Tetragonal Cs4CuCrF8 from first principles

The starting structure is that of K2CuF4 (I4/mcm), with the Cu on one of its sites replaced by Cr, and K replaced by Cs.

Method
VASP relaxed the atoms and the lattice in PBE+U, with PBE PAW potentials (F, Cr_pv, Cu, Cs_sv), a 520 eV cutoff, Gaussian smearing of 0.05 eV, U = 3.7 eV on Cr d and 4×4×4 k-points along the computed cell's own vectors. r2SCAN was run once at that geometry, with no U, from the same starting spins. Its potential for Cr has the 3p shell in the core. The spins are collinear and spin–orbit coupling is left out, so no moment has an orbital part. An atom's moment is the part within a sphere round it, so the atoms' moments needn't add up to the cell's. In a test, such moments on V to Ni lay typically 0.2 to 0.4 μB from measured ordered moments. In a test, a search of spin orders like the one below ended with antiparallel spins for three in four known antiferromagnets, and with parallel ones for seven in eight ferromagnets.

Computing times, on virtual CPUs of a shared server
Method | k-points | Work | Runs | Total CPU time
PBE+U (VASP) | 4×4×4 | 1 cell of 28 atoms, relaxed | 5 | 18 h
r2SCAN (VASP) | 4×4×4 | 1 cell of 28 atoms, fixed geometry | 1 | 8 h
A total includes any relaxation, mostly from another method's geometry, and further runs for band edges, spin states, other properties or references, whose cells and meshes can differ.

A machine-learned potential finds that the relaxed structure, once disturbed, distorts and gains about 8 meV per atom or more. In a metal, r2SCAN tends to overstate moments. The PBE+U formation energy is against the pure elements, each relaxed by the same method but with no U on Cr. It includes the fitted corrections of Wang et al. (2021) that the Materials Project uses: −0.462 eV for each F and −1.999 eV for each Cr. In a test on known compounds, such values lay typically 0.05 eV per atom from measured enthalpies, and over 0.18 in one case of ten. It doesn't show whether the crystal is stable against other compounds.

Structure
The crystal is tetragonal (I4/mcm). Its 28-atom cell in extended XYZ format, in Å:
28
Lattice="0 -6.2981 0 -6.2981 0 0 3.149 -3.149 -14.5085" pbc="T T T"
F -3.149 -3.149 -9.257
F -1.575 -4.724 -7.254
F 0 -3.149 -12.486
F -1.575 -1.575 -7.254
F -1.776 -1.373 0
F 0 -6.298 -5.251
F -3.149 -6.298 -12.486
F -3.149 -6.298 -2.022
F -3.149 -3.149 -5.251
F 1.575 -4.724 -7.254
F -4.522 -4.925 0
F 0 -3.149 -2.022
F -4.925 -1.776 0
F 0 -6.298 -9.257
F -1.373 -4.522 0
F 1.575 -1.575 -7.254
Cr 0 -6.298 -7.254
Cr -3.149 -3.149 -7.254
Cu 0 -3.149 0
Cu -3.149 0 0
Cs -3.149 -3.149 -2.011
Cs 0 -6.298 -12.497
Cs 0 -6.298 -2.011
Cs -3.149 -3.149 -12.497
Cs 0 -3.149 -5.059
Cs -3.149 -6.298 -9.45
Cs 0 -3.149 -9.45
Cs -3.149 -6.298 -5.059

Spin moments in μB, in the same order of atoms:
PBE+U: 0.00 0.00 0.05 0.00 0.06 0.00 0.05 0.05 0.00 0.00 0.06 0.05 0.06 0.00 0.06 0.00 3.67 3.67 0.61 0.61 0.00 0.00 0.00 0.00 0.00 0.00 0.00 0.00
r2SCAN: 0.00 0.01 0.04 0.01 0.05 0.00 0.04 0.04 0.00 0.01 0.05 0.04 0.05 0.00 0.05 0.01 3.64 3.64 0.64 0.64 0.00 0.00 0.00 0.00 0.00 0.00 0.00 0.00

Results
Property | Method and value
Net spin moment of the 28-atom cell | PBE+U gives 9.37 μB, r2SCAN gives 9.27 μB
Formation energy | PBE+U gives −2.738 eV/atom
Volume | PBE+U gives 20.55 Å³ per atom

In PBE+U the state given has parallel spins, and no gap or one of under 0.1 eV. Its spins started with sizes of 4 μB on Cr and 1 μB on Cu. The crystal was first relaxed from a start with parallel spins, and two other patterns of signs were then tried at that geometry. The first state is the one given. The nearest other had antiparallel spins that don't cancel, with a net moment of 6.00 μB for this cell, and lay within 1 meV per atom of Cr or Cu of it, above or below. So small a difference leaves the true order open. The relaxation kept the symmetry of the atoms and their starting spins. Any distortions of under 0.02 Å were then averaged out.